Relaxed structures: ZnCd

In ZnCd at 1 GPa, every Zn atom was replaced by Li or Sc. Each began in the structure of ZnCd, and the atoms and the lattice relaxed at 1 GPa within its symmetry.

ZnCd (Pm-3m), at 1 GPa, relaxed in PBE (VASP):
{"group": "Pm-3m", "cell": {"a": 3.374}, "sites": [["Cd", "1a", 0, 0, 0], ["Zn", "1b", 0.5, 0.5, 0.5]]}

ZnCd (Pm-3m), at 1 GPa, relaxed in PW91 (GPAW):
{"group": "Pm-3m", "cell": {"a": 3.361}, "sites": [["Cd", "1a", 0, 0, 0], ["Zn", "1b", 0.5, 0.5, 0.5]]}

ZnCd (Pm-3m), at 1 GPa, relaxed in r2SCAN (GPAW):
{"group": "Pm-3m", "cell": {"a": 3.299}, "sites": [["Cd", "1a", 0, 0, 0], ["Zn", "1b", 0.5, 0.5, 0.5]]}

LiCd (Pm-3m), at 1 GPa, relaxed in PBE (VASP):
{"group": "Pm-3m", "cell": {"a": 3.3}, "sites": [["Cd", "1a", 0, 0, 0], ["Li", "1b", 0.5, 0.5, 0.5]]}

LiCd (Pm-3m), at 1 GPa, relaxed in PW91 (GPAW):
{"group": "Pm-3m", "cell": {"a": 3.294}, "sites": [["Cd", "1a", 0, 0, 0], ["Li", "1b", 0.5, 0.5, 0.5]]}

LiCd (Pm-3m), at 1 GPa, relaxed in r2SCAN (GPAW):
{"group": "Pm-3m", "cell": {"a": 3.266}, "sites": [["Cd", "1a", 0, 0, 0], ["Li", "1b", 0.5, 0.5, 0.5]]}

ScCd (Pm-3m), at 1 GPa, relaxed in PBE (VASP):
{"group": "Pm-3m", "cell": {"a": 3.528}, "sites": [["Cd", "1a", 0, 0, 0], ["Sc", "1b", 0.5, 0.5, 0.5]]}

ScCd (Pm-3m), at 1 GPa, relaxed in PW91 (GPAW):
{"group": "Pm-3m", "cell": {"a": 3.514}, "sites": [["Cd", "1a", 0, 0, 0], ["Sc", "1b", 0.5, 0.5, 0.5]]}

ScCd (Pm-3m), at 1 GPa, relaxed in r2SCAN (GPAW):
{"group": "Pm-3m", "cell": {"a": 3.504}, "sites": [["Cd", "1a", 0, 0, 0], ["Sc", "1b", 0.5, 0.5, 0.5]]}
